Relaxed structures: Sc2InGaO6

Biaxial strain was applied to Sc2InGaO6 in the (0001) plane. Positive strain is tensile. The atoms and the rest of the lattice relaxed, so that the only stress is the imposed one.

Sc2InGaO6 (P-3m1), relaxed in PBEsol (Quantum ESPRESSO):
{"group": "P-3m1", "cell": {"a": 3.36, "c": 12.383}, "sites": [["Ga", "1a", 0, 0, 0], ["In", "1b", 0, 0, 0.5], ["O", "2c", 0, 0, 0.2437], ["O", "2d", "1/3", "2/3", 0.5856], ["O", "2d", "1/3", "2/3", 0.9274], ["Sc", "2d", "1/3", "2/3", 0.7563]]}

Sc2InGaO6 (P-3m1), -1.6% biaxial strain in the (0001) plane, relaxed in PBEsol (Quantum ESPRESSO):
{"group": "P-3m1", "cell": {"a": 3.306, "c": 12.505}, "sites": [["Ga", "1a", 0, 0, 0], ["In", "1b", 0, 0, 0.5], ["O", "2c", 0, 0, 0.2435], ["O", "2d", "1/3", "2/3", 0.5868], ["O", "2d", "1/3", "2/3", 0.9266], ["Sc", "2d", "1/3", "2/3", 0.7565]]}

Sc2InGaO6 (P-3m1), -0.8% biaxial strain in the (0001) plane, relaxed in PBEsol (Quantum ESPRESSO):
{"group": "P-3m1", "cell": {"a": 3.333, "c": 12.444}, "sites": [["Ga", "1a", 0, 0, 0], ["In", "1b", 0, 0, 0.5], ["O", "2c", 0, 0, 0.2436], ["O", "2d", "1/3", "2/3", 0.5862], ["O", "2d", "1/3", "2/3", 0.927], ["Sc", "2d", "1/3", "2/3", 0.7564]]}

Sc2InGaO6 (P-3m1), +0.8% biaxial strain in the (0001) plane, relaxed in PBEsol (Quantum ESPRESSO):
{"group": "P-3m1", "cell": {"a": 3.387, "c": 12.316}, "sites": [["Ga", "1a", 0, 0, 0], ["In", "1b", 0, 0, 0.5], ["O", "2c", 0, 0, 0.2437], ["O", "2d", "1/3", "2/3", 0.5849], ["O", "2d", "1/3", "2/3", 0.9279], ["Sc", "2d", "1/3", "2/3", 0.7563]]}

Sc2InGaO6 (P-3m1), +1.6% biaxial strain in the (0001) plane, relaxed in PBEsol (Quantum ESPRESSO):
{"group": "P-3m1", "cell": {"a": 3.414, "c": 12.249}, "sites": [["Ga", "1a", 0, 0, 0], ["In", "1b", 0, 0, 0.5], ["O", "2c", 0, 0, 0.2438], ["O", "2d", "1/3", "2/3", 0.5843], ["O", "2d", "1/3", "2/3", 0.9284], ["Sc", "2d", "1/3", "2/3", 0.7562]]}

Sc2InGaO6 (P-3m1), +1.6% biaxial strain in the (0001) plane, other dimensions held, relaxed in PBEsol (Quantum ESPRESSO):
{"group": "P-3m1", "cell": {"a": 3.414, "c": 12.382}, "sites": [["Ga", "1a", 0, 0, 0], ["In", "1b", 0, 0, 0.5], ["O", "2c", 0, 0, 0.2439], ["O", "2d", "1/3", "2/3", 0.5846], ["O", "2d", "1/3", "2/3", 0.9278], ["Sc", "2d", "1/3", "2/3", 0.7561]]}
